Relaxed structures: Mg10LaPd2

One point defect at a time was put into Mg10LaPd2: Mg vacancy (10-fold site); Mg vacancy (8-fold site); Pd vacancy. The perfect cell has 26 atoms. Its lattice was held, and the atoms relaxed.

Mg10LaPd2 (P-1), relaxed in r2SCAN:
{"group": "P-1", "cell": {"a": 5.726, "b": 7.431, "c": 7.797, "alpha": 81.87, "beta": 68.46, "gamma": 67.34}, "sites": [["La", "1a", 0, 0, 0], ["Mg", "1c", 0, 0.5, 0], ["Mg", "1e", 0.5, 0.5, 0], ["Mg", "2i", 0.0218, 0.3193, 0.6368], ["Mg", "2i", 0.2776, 0.207, 0.2381], ["Mg", "2i", 0.3408, 0.6808, 0.6368], ["Mg", "2i", 0.4843, 0.793, 0.2382], ["Pd", "1b", 0, 0, 0.5], ["Pd", "1f", 0.5, 0, 0.5]]}

Mg10LaPd2 (started in P-1), relaxed in PBEsol (doubtful: it relaxed to a cell whose proportions differ from the given one's by over 8%):
{"group": "C2/m", "cell": {"a": 5.695, "b": 13.689, "c": 7.73, "beta": 111.61}, "sites": [["La", "2a", 0, 0, 0], ["Mg", "4e", 0.25, 0.25, 0], ["Mg", "8j", 0.1178, 0.3972, 0.2358], ["Mg", "8j", 0.1811, 0.1587, 0.3624], ["Pd", "2c", 0, 0, 0.5], ["Pd", "2d", 0, 0.5, 0.5]]}

A neutral Mg vacancy (10-fold site) in Mg10LaPd2 (P-1), 26-atom cell, relaxed in r2SCAN:
25
Lattice="2.8631 6.8576 0 -2.8631 0 7.2526 8.5893 -6.8576 0" pbc="T T T"
Mg 4.295 -3.429 0
La 0 0 0
La 5.726 0 0
Mg 4.137 3.516 0.018
Mg 8.659 -1.488 1.673
Mg 2.863 -1.38 1.715
Mg 8.592 1.37 1.672
Mg 2.808 1.487 1.723
Mg 5.74 -2.218 2.609
Mg 5.71 2.195 2.627
Mg -0.05 2.184 2.678
Mg 2.919 4.702 2.692
Pd -1.432 0 3.626
Pd 4.295 0 3.626
Pd 7.148 -0.046 3.593
Pd 1.441 0.046 3.66
Mg 5.67 -4.702 4.56
Mg 2.879 -2.195 4.626
Mg 8.64 -2.184 4.575
Mg 2.85 2.218 4.643
Mg 5.781 -1.487 5.529
Mg 5.727 1.38 5.538
Mg -0.002 -1.37 5.581
Mg -0.069 1.488 5.58
Mg 4.453 -3.516 7.235

A neutral Mg vacancy (10-fold site) in Mg10LaPd2 (P-1), 26-atom cell, relaxed in PBEsol (doubtful: it relaxed to a cell whose proportions differ from the given one's by over 8%):
25
Lattice="2.8474 6.8446 0 -2.8474 0 7.1864 8.5423 -6.8446 0" pbc="T T T"
Mg 4.271 -3.422 0
La 0 0 0
La 5.695 0 0
Mg 4.09 3.525 0.016
Mg 8.619 -1.479 1.639
Mg 8.545 1.36 1.644
Mg 2.847 -1.37 1.686
Mg 2.785 1.477 1.686
Mg 5.711 -2.198 2.58
Mg -0.04 2.171 2.646
Mg 5.675 2.178 2.595
Mg 2.894 4.698 2.66
Pd -1.424 0 3.593
Pd 1.432 0.041 3.628
Pd 4.271 0 3.593
Pd 7.11 -0.041 3.559
Mg 5.648 -4.698 4.526
Mg 8.582 -2.171 4.54
Mg 2.867 -2.178 4.591
Mg 2.831 2.198 4.606
Mg 5.757 -1.477 5.5
Mg -0.002 -1.36 5.543
Mg 5.696 1.37 5.5
Mg -0.077 1.479 5.548
Mg 4.452 -3.525 7.171

A neutral Mg vacancy (8-fold site) in Mg10LaPd2 (P-1), 26-atom cell, relaxed in r2SCAN:
25
Lattice="2.8631 6.8576 0 -2.8631 0 7.2526 8.5893 -6.8576 0" pbc="T T T"
La 5.856 -0.052 0.269
La 2.744 6.792 0.381
Mg 2.883 -1.522 1.645
Mg 8.566 -1.584 1.725
Mg 2.904 1.406 1.674
Mg 8.538 1.47 1.695
Mg 5.719 -2.397 2.708
Mg 5.693 2.324 2.684
Mg 0.028 2.275 2.98
Mg 2.851 4.442 2.961
Pd 1.389 -0.095 3.299
Pd 10.049 -0.034 3.304
Pd 4.35 -0.07 3.468
Pd 7.116 -0.023 3.473
Mg 5.811 -5.008 4.707
Mg 2.806 -1.971 4.656
Mg 8.705 -1.868 4.724
Mg 2.756 1.762 4.675
Mg 5.752 -1.454 5.521
Mg 5.713 1.356 5.503
Mg -0.003 -0.068 5.635
Mg 1.428 3.338 7.005
Mg 4.261 3.509 7.024
Mg -1.407 3.254 7.102
Mg 4.29 -3.477 7.173

A neutral Mg vacancy (8-fold site) in Mg10LaPd2 (P-1), 26-atom cell, relaxed in PBEsol (doubtful: it relaxed to a cell whose proportions differ from the given one's by over 8%):
25
Lattice="2.8474 6.8446 0 -2.8474 0 7.1864 8.5423 -6.8446 0" pbc="T T T"
La 5.817 -0.061 0.288
La 2.735 6.788 0.406
Mg 2.865 -1.519 1.604
Mg 2.892 1.4 1.636
Mg 8.522 -1.577 1.689
Mg 8.487 1.464 1.656
Mg 5.688 -2.394 2.682
Mg 5.663 2.313 2.657
Mg 0.028 2.278 2.973
Mg 2.833 4.435 2.956
Pd 1.38 -0.091 3.251
Pd 9.996 -0.031 3.259
Pd 4.328 -0.071 3.419
Pd 7.074 -0.027 3.425
Mg 2.785 -1.95 4.621
Mg 2.74 1.744 4.645
Mg 5.783 -5.019 4.677
Mg 8.66 -1.845 4.699
Mg 5.72 -1.441 5.485
Mg 5.681 1.339 5.467
Mg -0.001 -0.057 5.601
Mg 1.421 3.327 6.932
Mg 4.238 3.505 6.949
Mg -1.398 3.247 7.033
Mg 4.266 -3.472 7.105

A neutral Pd vacancy in Mg10LaPd2 (P-1), 26-atom cell, relaxed in r2SCAN:
25
Lattice="2.8631 6.8576 0 -2.8631 0 7.2526 8.5893 -6.8576 0" pbc="T T T"
Mg 7.158 -3.429 0
Mg 4.295 3.429 0
Mg 7.144 3.405 0.011
La 0.022 0.03 0.083
Mg 2.865 -1.397 1.71
Mg 8.599 -1.441 1.742
Mg 2.861 1.426 1.729
Mg 8.609 1.415 1.723
Mg 5.67 -2.21 2.623
Mg 5.689 2.165 2.605
Mg 2.866 4.653 2.643
Mg -0.001 2.239 2.667
Pd 1.432 0 3.626
Pd 10.007 0.009 3.603
Pd 4.308 -0.009 3.65
Mg 5.782 -4.648 4.63
Mg 2.864 -2.239 4.585
Mg 8.626 -2.165 4.648
Mg 2.86 2.205 4.609
Mg 0.002 -1.426 5.523
Mg 5.706 -1.415 5.53
Mg -0.002 1.397 5.542
Mg 5.716 1.441 5.511
La 2.841 -0.03 7.17
Mg -1.417 3.453 7.242

A neutral Pd vacancy in Mg10LaPd2 (P-1), 26-atom cell, relaxed in PBEsol (doubtful: it relaxed to a cell whose proportions differ from the given one's by over 8%):
25
Lattice="2.8474 6.8446 0 -2.8474 0 7.1864 8.5423 -6.8446 0" pbc="T T T"
Mg 7.119 -3.422 0
Mg 4.271 3.422 0
Mg 7.105 3.399 0.013
La 0.026 0.034 0.097
Mg 2.852 -1.387 1.679
Mg 8.552 -1.425 1.706
Mg 2.848 1.417 1.702
Mg 8.566 1.403 1.685
Mg 5.656 -2.168 2.6
Mg 5.676 2.11 2.581
Mg 0.004 2.236 2.642
Mg 2.852 4.652 2.614
Pd 7.122 -6.831 3.557
Pd 1.424 0 3.593
Pd 4.267 -0.014 3.629
Mg 2.844 -2.236 4.545
Mg 5.733 -4.677 4.586
Mg 8.561 -2.11 4.606
Mg 2.843 2.193 4.573
Mg 0 -1.417 5.484
Mg 5.671 -1.403 5.501
Mg -0.005 1.387 5.507
Mg 5.685 1.425 5.481
La 2.821 -0.034 7.09
Mg 7.132 -3.399 7.173
